Relaxed structures: InGa4P5

Films of InGa4P5 with (100) faces were cut to different thicknesses. Each has the bulk's composition, and bare surfaces. Indices refer to the conventional cell of the ordered crystal (I-4m2). The in-plane lattice was held at the bulk's, and all atoms relaxed.

InGa4P5 (I-4m2), relaxed in HSE06 (VASP):
{"group": "I-4m2", "cell": {"a": 3.915, "c": 27.832}, "sites": [["Ga", "4e", 0, 0, 0.2016], ["Ga", "4e", 0, 0, 0.3953], ["In", "2a", 0, 0, 0], ["P", "2d", 0, 0.5, 0.75], ["P", "4f", 0, 0.5, 0.1531], ["P", "4f", 0, 0.5, 0.5567]]}

The (100) surface of InGa4P5 (I-4m2), 3.9 Å film, relaxed in HSE06 (VASP):
20
Lattice="3.9149 0 0 0 27.8323 0 0 0 14.9507" pbc="T T F"
P 0 15.2 6.11
P 0 26.18 6.148
P 0 3.889 6.395
P 0 9.6 6.424
P 0 20.647 6.44
Ga 1.957 25.226 7.011
In 1.957 14.106 7.148
Ga 1.957 8.596 7.202
Ga 1.957 2.99 7.313
Ga 1.957 19.685 7.264
Ga 0 16.906 7.637
Ga 0 5.769 7.687
Ga 0 22.512 7.749
In 0 0.19 7.802
Ga 0 11.31 7.94
P 1.957 6.731 8.511
P 1.957 23.517 8.527
P 1.957 17.805 8.556
P 1.957 1.284 8.84
P 1.957 12.264 8.802

The (100) surface of InGa4P5 (I-4m2), 3.9 Å film, relaxed in PBEsol (Quantum ESPRESSO):
20
Lattice="3.9009 0 0 0 27.6843 0 0 0 14.9507" pbc="T T F"
P 0 15.121 6.09
P 0 26.043 6.139
P 0 3.859 6.381
P 0 9.544 6.416
P 0 20.527 6.426
Ga 1.95 25.101 7.026
Ga 1.95 8.552 7.218
In 1.95 14.04 7.16
Ga 1.95 2.976 7.324
Ga 1.95 19.579 7.276
Ga 0 16.818 7.627
Ga 0 5.736 7.675
Ga 0 22.394 7.733
In 0 0.198 7.791
Ga 0 11.259 7.925
P 1.95 6.685 8.525
P 1.95 23.387 8.535
P 1.95 17.701 8.57
P 1.95 12.201 8.812
P 1.95 1.279 8.861

The (100) surface of InGa4P5 (I-4m2), 3.9 Å film, relaxed in r2SCAN (VASP):
20
Lattice="3.9123 0 0 0 27.7924 0 0 0 14.9507" pbc="T T F"
P 0 15.182 6.104
P 0 26.142 6.147
P 0 3.874 6.401
P 0 9.59 6.434
P 0 20.612 6.46
Ga 1.956 25.194 7.009
In 1.956 14.088 7.15
Ga 1.956 8.589 7.204
Ga 1.956 2.983 7.319
Ga 1.956 19.656 7.279
Ga 0 16.879 7.632
Ga 0 5.759 7.672
Ga 0 22.485 7.747
In 0 0.192 7.801
Ga 0 11.298 7.942
P 1.956 6.716 8.49
P 1.956 17.77 8.549
P 1.956 23.486 8.516
P 1.956 1.286 8.846
P 1.956 12.246 8.804

The (100) surface of InGa4P5 (I-4m2), 5.9 Å film, relaxed in HSE06 (VASP):
30
Lattice="3.9149 0 0 0 27.8323 0 0 0 16.9014" pbc="T T F"
P 0 26.245 6.21
P 0 4.242 6.325
P 0 9.671 6.326
P 0 15.532 6.273
P 0 20.88 6.326
In 1.957 14.116 6.762
Ga 1.957 25.123 6.819
Ga 1.957 3.083 6.855
Ga 1.957 8.515 6.854
Ga 1.957 19.722 6.857
P 1.957 1.347 8.451
Ga 0 5.388 8.451
P 1.957 6.772 8.451
Ga 0 10.823 8.451
P 1.957 12.204 8.451
Ga 0 16.585 8.451
P 1.957 17.977 8.451
Ga 0 22.028 8.451
P 1.957 23.413 8.451
In 0 27.565 8.451
Ga 1.957 3.083 10.047
Ga 1.957 8.515 10.047
Ga 1.957 19.722 10.044
In 1.957 14.116 10.139
Ga 1.957 25.123 10.082
P 0 4.242 10.576
P 0 9.671 10.576
P 0 15.532 10.629
P 0 20.88 10.575
P 0 26.245 10.691

The (100) surface of InGa4P5 (I-4m2), 5.9 Å film, relaxed in PBEsol (Quantum ESPRESSO):
30
Lattice="3.9009 0 0 0 27.6843 0 0 0 16.9014" pbc="T T F"
P 0 26.113 6.2
P 0 4.233 6.316
P 0 9.626 6.317
P 0 15.467 6.267
P 0 20.783 6.317
In 1.95 14.042 6.78
Ga 1.95 24.994 6.835
Ga 1.95 3.075 6.868
Ga 1.95 8.469 6.868
Ga 1.95 19.625 6.871
P 1.95 1.332 8.451
Ga 0 5.339 8.451
P 1.95 6.721 8.451
Ga 0 10.739 8.451
P 1.95 12.12 8.451
Ga 0 16.481 8.451
P 1.95 17.874 8.451
Ga 0 21.893 8.451
P 1.95 23.277 8.451
In 0 27.397 8.451
Ga 1.95 3.075 10.033
Ga 1.95 8.469 10.033
Ga 1.95 19.625 10.031
In 1.95 14.042 10.121
Ga 1.95 24.994 10.066
P 0 4.233 10.585
P 0 9.626 10.584
P 0 15.467 10.634
P 0 20.783 10.584
P 0 26.113 10.701

The (100) surface of InGa4P5 (I-4m2), 5.9 Å film, relaxed in r2SCAN (VASP):
30
Lattice="3.9123 0 0 0 27.7924 0 0 0 16.9014" pbc="T T F"
P 0 26.193 6.208
P 0 4.236 6.328
P 0 9.655 6.329
P 0 15.526 6.275
P 0 20.853 6.327
In 1.956 14.101 6.76
Ga 1.956 25.078 6.821
Ga 1.956 3.081 6.856
Ga 1.956 8.503 6.856
Ga 1.956 19.699 6.857
P 1.956 1.347 8.451
Ga 0 5.379 8.451
P 1.956 6.761 8.451
Ga 0 10.804 8.451
P 1.956 12.181 8.451
Ga 0 16.571 8.451
P 1.956 17.959 8.451
Ga 0 21.991 8.451
P 1.956 23.372 8.451
In 0 27.516 8.451
Ga 1.956 3.081 10.045
Ga 1.956 8.503 10.046
Ga 1.956 19.699 10.045
In 1.956 14.101 10.141
Ga 1.956 25.078 10.081
P 0 4.236 10.573
P 0 9.655 10.573
P 0 15.526 10.627
P 0 20.853 10.575
P 0 26.193 10.694

The (100) surface of InGa4P5 (I-4m2), 7.8 Å film, relaxed in HSE06 (VASP):
40
Lattice="3.9149 0 0 0 27.8323 0 0 0 18.8521" pbc="T T F"
P 0 15.577 6.206
P 0 26.213 6.208
P 0 4.216 6.328
P 0 9.638 6.26
P 0 20.921 6.364
In 1.957 14.211 6.834
Ga 1.957 8.538 6.904
Ga 1.957 25.156 6.939
Ga 1.957 3.119 6.981
Ga 1.957 19.803 6.983
Ga 0 5.467 8.343
Ga 0 10.906 8.263
Ga 0 16.684 8.296
In 0 27.655 8.313
P 1.957 12.256 8.392
Ga 0 22.132 8.401
P 1.957 1.4 8.547
P 1.957 6.822 8.472
P 1.957 18.038 8.499
P 1.957 23.487 8.567
P 0 9.571 10.285
P 0 15.316 10.305
P 0 4.122 10.353
P 0 20.738 10.38
Ga 1.957 8.216 10.451
In 1.957 13.739 10.539
Ga 1.957 19.383 10.509
P 0 26.172 10.46
Ga 1.957 2.768 10.556
Ga 1.957 24.822 10.589
Ga 0 5.887 11.869
Ga 0 11.24 11.913
Ga 0 17.035 11.871
Ga 0 22.454 11.948
In 0 0.294 12.018
P 1.957 7.005 12.488
P 1.957 18.132 12.524
P 1.957 1.661 12.646
P 1.957 12.297 12.644
P 1.957 23.554 12.592

The (100) surface of InGa4P5 (I-4m2), 7.8 Å film, relaxed in PBEsol (Quantum ESPRESSO):
40
Lattice="3.9009 0 0 0 27.6843 0 0 0 18.8521" pbc="T T F"
P 0 15.498 6.202
P 0 26.091 6.192
P 0 4.217 6.342
P 0 9.591 6.273
P 0 20.814 6.348
Ga 1.95 8.495 6.94
In 1.95 14.133 6.866
Ga 1.95 25.037 6.943
Ga 1.95 3.119 7.011
Ga 1.95 19.699 6.99
Ga 0 10.833 8.285
Ga 0 16.583 8.296
In 0 27.499 8.314
Ga 0 5.433 8.371
P 1.95 12.175 8.41
Ga 0 22.008 8.388
P 1.95 6.78 8.5
P 1.95 17.931 8.492
P 1.95 1.39 8.556
P 1.95 23.357 8.552
P 0 9.515 10.3
P 0 15.232 10.296
P 0 4.089 10.36
P 0 20.622 10.352
P 0 26.017 10.442
Ga 1.95 8.166 10.464
In 1.95 13.657 10.538
Ga 1.95 19.275 10.481
Ga 1.95 2.741 10.557
Ga 1.95 24.675 10.567
Ga 0 16.962 11.841
Ga 0 5.857 11.862
Ga 0 11.195 11.909
Ga 0 22.338 11.912
In 0 0.291 11.986
P 1.95 6.972 12.504
P 1.95 18.059 12.51
P 1.95 1.656 12.65
P 1.95 23.433 12.579
P 1.95 12.249 12.66

The (100) surface of InGa4P5 (I-4m2), 7.8 Å film, relaxed in r2SCAN (VASP):
40
Lattice="3.9123 0 0 0 27.7924 0 0 0 18.8521" pbc="T T F"
P 0 15.563 6.206
P 0 26.174 6.207
P 0 4.219 6.348
P 0 9.616 6.273
P 0 20.897 6.365
In 1.956 14.188 6.832
Ga 1.956 8.517 6.909
Ga 1.956 25.119 6.932
Ga 1.956 3.121 6.991
Ga 1.956 19.779 6.974
Ga 0 10.882 8.272
Ga 0 16.664 8.292
In 0 27.614 8.318
Ga 0 5.46 8.363
P 1.956 12.227 8.389
Ga 0 22.1 8.402
P 1.956 6.81 8.48
P 1.956 18.015 8.485
P 1.956 1.404 8.553
P 1.956 23.451 8.558
P 0 9.555 10.294
P 0 15.301 10.3
P 0 4.119 10.367
P 0 20.706 10.372
Ga 1.956 8.204 10.451
In 1.956 13.717 10.534
Ga 1.956 19.356 10.489
P 0 26.123 10.463
Ga 1.956 2.768 10.56
Ga 1.956 24.778 10.58
Ga 0 5.883 11.878
Ga 0 11.222 11.92
Ga 0 17.017 11.861
Ga 0 22.414 11.943
In 0 0.291 12.02
P 1.956 7.001 12.487
P 1.956 18.115 12.504
P 1.956 1.667 12.646
P 1.956 12.278 12.645
P 1.956 23.512 12.579
